Relaxed structures: Sc2Sn

In Sc2Sn, a fraction x of the Sn atoms was replaced by Bi. Every composition used one cell of 12 atoms with 4 of these sites, and the atoms and the lattice relaxed.

Sc8Sn3Bi (I4mm), relaxed in PBEsol (VASP):
{"group": "I4mm", "cell": {"a": 5.978, "c": 15.603}, "sites": [["Bi", "2a", 0, 0, 0.1087], ["Sc", "2a", 0, 0, 0.4201], ["Sc", "2a", 0, 0, 0.9166], ["Sc", "4b", 0, 0.5, 0.079], ["Sc", "8c", 0.2483, 0.2483, 0.7515], ["Sn", "2a", 0, 0, 0.6104], ["Sn", "4b", 0, 0.5, 0.3901]]}

Sc4SnBi (Imma), relaxed in PBEsol (VASP):
{"group": "Imma", "cell": {"a": 5.983, "b": 5.986, "c": 15.676}, "sites": [["Bi", "4e", 0, 0.25, 0.1082], ["Sc", "4e", 0, 0.25, 0.4213], ["Sc", "4e", 0, 0.25, 0.9176], ["Sc", "8g", 0.25, 0.0031, 0.75], ["Sn", "4e", 0, 0.25, 0.61]]}

Sc8SnBi3 (I4mm), relaxed in PBEsol (VASP):
{"group": "I4mm", "cell": {"a": 5.991, "c": 15.75}, "sites": [["Bi", "2a", 0, 0, 0.3921], ["Bi", "4b", 0, 0.5, 0.1086], ["Sc", "2a", 0, 0, 0.0771], ["Sc", "2a", 0, 0, 0.5808], ["Sc", "4b", 0, 0.5, 0.4181], ["Sc", "8c", 0.2485, 0.2485, 0.7515], ["Sn", "2a", 0, 0, 0.8904]]}

Sc2Bi (P4/nmm), relaxed in r2SCAN (VASP):
{"group": "P4/nmm", "origin": 2, "cell": {"a": 4.3, "c": 7.964}, "sites": [["Bi", "2c", 0.25, 0.25, 0.2845], ["Sc", "2a", 0.25, 0.75, 0], ["Sc", "2c", 0.25, 0.25, 0.6623]]}

Sc2Bi (P4/nmm), relaxed in PBEsol (VASP):
{"group": "P4/nmm", "origin": 2, "cell": {"a": 4.245, "c": 7.9}, "sites": [["Bi", "2c", 0.25, 0.25, 0.7164], ["Sc", "2a", 0.25, 0.75, 0], ["Sc", "2c", 0.25, 0.25, 0.3391]]}
